Relaxed structures: Zr4C3N

The amount of Hf in Zr4C3N was varied, by putting it in place of one Zr atom (next to 6 C) in cells of 32 and 8 atoms. In each cell the atoms and the lattice relaxed.

Hf substituting for Zr (next to 6 C) in Zr4C3N (R-3m), 6.25% Hf, relaxed in PBE (VASP):
{"group": "R3m", "cell": {"a": 6.625, "c": 32.405}, "sites": [["C", "3a", 0, 0, 0.2517], ["C", "3a", 0, 0, 0.5], ["C", "3a", 0, 0, 0.7483], ["C", "9b", 0.0017, 0.5008, 0.7486], ["C", "9b", 0.1667, 0.3335, 0.585], ["C", "9b", 0.1676, 0.3352, 0.833], ["Hf", "3a", 0, 0, 0.1254], ["N", "3a", 0, 0, 0], ["N", "9b", 0.0003, 0.5001, 0.0001], ["Zr", "3a", 0, 0, 0.3761], ["Zr", "3a", 0, 0, 0.6241], ["Zr", "3a", 0, 0, 0.8745], ["Zr", "9b", 0.0002, 0.5001, 0.8745], ["Zr", "9b", 0.1667, 0.3334, 0.9574], ["Zr", "9b", 0.1667, 0.3334, 0.4588], ["Zr", "9b", 0.1667, 0.3334, 0.7093]]}

Hf substituting for Zr (next to 6 C) in Zr4C3N (R-3m), 25% Hf, relaxed in PBE (VASP):
8
Lattice="3.3048 0 0 -1.6524 -2.862 0 0 1.908 -10.7672" pbc="T T T"
Zr 1.652 0.954 -9.393
C 0 0 -8.122
Zr 1.652 -0.954 -6.705
C 0 -1.908 -5.353
Hf 0 0 -4.05
C 1.652 -0.954 -2.665
Zr 0 -1.908 -1.388
N 0 0 -0.01
